Relaxed structures: CaO

Films of CaO with (001) faces were cut to different thicknesses. Each has the bulk's composition, and bare surfaces. The in-plane lattice was held at the bulk's, and all atoms relaxed.

CaO (Fm-3m), relaxed in PBE+D3(BJ) (SIESTA):
{"group": "Fm-3m", "cell": {"a": 4.796}, "sites": [["Ca", "4a", 0, 0, 0], ["O", "4b", 0, 0, 0.5]]}

The (001) surface of CaO (Fm-3m), 7.2 Å film, relaxed in PBEsol (VASP):
6
Lattice="3.3772 0 0 0 3.3772 0 0 0 17.776" pbc="T T F"
O 0 0 6.547
Ca 1.689 1.689 6.532
Ca 0 0 8.888
O 1.689 1.689 8.888
O 0 0 11.229
Ca 1.689 1.689 11.244

The (001) surface of CaO (Fm-3m), 7.2 Å film, relaxed in PBE+D3(BJ) (SIESTA):
6
Lattice="3.391 0 0 0 3.391 0 0 0 17.776" pbc="T T F"
O 0 0 6.516
Ca 1.696 1.696 6.513
Ca 0 0 8.888
O 1.696 1.696 8.888
O 0 0 11.26
Ca 1.696 1.696 11.263

The (001) surface of CaO (Fm-3m), 9.6 Å film, relaxed in PBEsol (VASP):
8
Lattice="3.3772 0 0 0 3.3772 0 0 0 20.164" pbc="T T F"
Ca 1.689 1.689 6.53
O 0 0 6.552
Ca 0 0 8.886
O 1.689 1.689 8.872
O 0 0 11.292
Ca 1.689 1.689 11.278
Ca 0 0 13.634
O 1.689 1.689 13.612

The (001) surface of CaO (Fm-3m), 9.6 Å film, relaxed in PBE+D3(BJ) (SIESTA):
8
Lattice="3.391 0 0 0 3.391 0 0 0 20.164" pbc="T T F"
O 0 0 6.515
Ca 1.696 1.696 6.507
Ca 0 0 8.879
O 1.696 1.696 8.867
O 0 0 11.297
Ca 1.696 1.696 11.285
O 1.696 1.696 13.649
Ca 0 0 13.657

The (001) surface of CaO (Fm-3m), 11.9 Å film, relaxed in PBEsol (VASP):
10
Lattice="3.3772 0 0 0 3.3772 0 0 0 22.552" pbc="T T F"
Ca 1.689 1.689 6.53
O 0 0 6.55
Ca 0 0 8.885
O 1.689 1.689 8.875
O 0 0 11.276
Ca 1.689 1.689 11.276
Ca 0 0 13.667
O 1.689 1.689 13.677
O 0 0 16.002
Ca 1.689 1.689 16.022

The (001) surface of CaO (Fm-3m), 11.9 Å film, relaxed in PBE+D3(BJ) (SIESTA):
10
Lattice="3.391 0 0 0 3.391 0 0 0 22.552" pbc="T T F"
O 0 0 6.508
Ca 1.696 1.696 6.501
Ca 0 0 8.873
O 1.696 1.696 8.864
O 0 0 11.276
Ca 1.696 1.696 11.276
Ca 0 0 13.679
O 1.696 1.696 13.687
O 0 0 16.044
Ca 1.696 1.696 16.051

The (001) surface of CaO (Fm-3m), 14.3 Å film, relaxed in PBEsol (VASP):
12
Lattice="3.3772 0 0 0 3.3772 0 0 0 24.9399" pbc="T T F"
O 0 0 6.549
Ca 1.689 1.689 6.528
Ca 0 0 8.883
O 1.689 1.689 8.872
O 0 0 11.279
Ca 1.689 1.689 11.274
Ca 0 0 13.666
O 1.689 1.689 13.661
O 0 0 16.068
Ca 1.689 1.689 16.056
Ca 0 0 18.412
O 1.689 1.689 18.391

The (001) surface of CaO (Fm-3m), 14.3 Å film, relaxed in PBE+D3(BJ) (SIESTA):
12
Lattice="3.391 0 0 0 3.391 0 0 0 24.9399" pbc="T T F"
O 0 0 6.505
Ca 1.696 1.696 6.497
Ca 0 0 8.869
O 1.696 1.696 8.86
O 0 0 11.274
Ca 1.696 1.696 11.27
Ca 0 0 13.67
O 1.696 1.696 13.666
O 0 0 16.08
Ca 1.696 1.696 16.071
Ca 0 0 18.443
O 1.696 1.696 18.435
